Relaxed structures: Mo6Co7

Hydrostatic pressure was applied to Mo6Co7. The atoms and the lattice relaxed at each pressure.

Mo6Co7 (R-3m), spin-polarized, relaxed in PBEsol (VASP):
{"group": "R-3m", "cell": {"a": 4.688, "c": 25.129}, "sites": [["Co", "3a", 0, 0, 0], ["Co", "18h", 0.0006, 0.5003, 0.4101], ["Mo", "6c", 0, 0, 0.1657], ["Mo", "6c", 0, 0, 0.347], ["Mo", "6c", 0, 0, 0.4506]]}

Mo6Co7 (R-3m), at 1.5 GPa, spin-polarized, relaxed in PBEsol (VASP):
{"group": "R-3m", "cell": {"a": 4.68, "c": 25.087}, "sites": [["Co", "3a", 0, 0, 0], ["Co", "18h", 0.0006, 0.5003, 0.41], ["Mo", "6c", 0, 0, 0.1657], ["Mo", "6c", 0, 0, 0.3471], ["Mo", "6c", 0, 0, 0.4506]]}

Mo6Co7 (R-3m), at 3 GPa, spin-polarized, relaxed in PBEsol (VASP):
{"group": "R-3m", "cell": {"a": 4.672, "c": 25.047}, "sites": [["Co", "3a", 0, 0, 0], ["Co", "18h", 0.0006, 0.5003, 0.41], ["Mo", "6c", 0, 0, 0.1657], ["Mo", "6c", 0, 0, 0.3471], ["Mo", "6c", 0, 0, 0.4506]]}

Mo6Co7 (R-3m), at 4.5 GPa, spin-polarized, relaxed in PBEsol (VASP):
{"group": "R-3m", "cell": {"a": 4.664, "c": 25.008}, "sites": [["Co", "3a", 0, 0, 0], ["Co", "18h", 0.0006, 0.5003, 0.41], ["Mo", "6c", 0, 0, 0.1657], ["Mo", "6c", 0, 0, 0.3471], ["Mo", "6c", 0, 0, 0.4506]]}
